Al4Ti3C6 (R-3m)

This crystal was derived from Al4Zr3C6 (R3m) by replacing Zr by Ti.

Method
VASP relaxed the cell in r2SCAN, with PBE PAW potentials (C, Al, Ti_sv), a 520 eV cutoff, Gaussian smearing of 0.1 eV. A copy was also relaxed with PBEsol (Quantum ESPRESSO) and the machine-learned potential SevenNet-l3i5.

Computing times, on virtual CPUs of a shared Intel Xeon server
Method | k-points | One run
r2SCAN (VASP) | 10×10×10 | not given
PBEsol (Quantum ESPRESSO) | 10×10×10 | 4.6 min on 8 CPUs
OFR2 (VASP) | 10×10×10 | not given
SevenNet-l3i5 | n/a | under 1 s on 1 CPU
One run is the wall time to compute the 13-atom cell from scratch, at fixed geometry with those k-points, plus any analysis of its bands, orbitals and charges, which differs between methods.

The formation energy's elemental references include diamond-cubic C. The density of states is a broadened average over interpolated bands, and can be 20% or more from the value at the Fermi level itself.

Properties
Property | Method and value
Formation energy (eV/atom) | r2SCAN gives −0.566, PBEsol gives −0.402, SevenNet-l3i5 gives −0.444
Volume per atom (Å³) | r2SCAN gives 10.80, PBEsol gives 10.67, SevenNet-l3i5 gives 10.91
Bulk modulus (GPa) | SevenNet-l3i5 gives 195
Density of states within 0.4 eV of E_F (states/eV per atom) | r2SCAN gives 0.15, PBEsol gives 0.17

It has no band gap in r2SCAN, and the states at the Fermi level are mainly C p and Ti d.

Stability
At 0 K, SevenNet-l3i5 finds no imaginary vibration in a supercell of 52 atoms.

Structure
The crystal is trigonal (R-3m). Its primitive cell in fractional coordinates:
a, b, c = 3.214, 3.214, 15.802 Å; α, β, γ = 95.84°, 90°, 120°
C 0.3042 0.6084 0.9126
C 0.4176 0.8351 0.2527
C 0.5323 0.0647 0.597
C 0.6905 0.381 0.0714
C 0.8053 0.6105 0.4158
C 0.9186 0.8373 0.7559
Al 0.3764 0.7529 0.1293
Al 0.4645 0.9289 0.3934
Al 0.7584 0.5167 0.2751
Al 0.8464 0.6928 0.5392
Ti 0.9966 0.9932 0.9898
Ti 0.2262 0.4525 0.6787
Ti 0.6114 0.2228 0.8342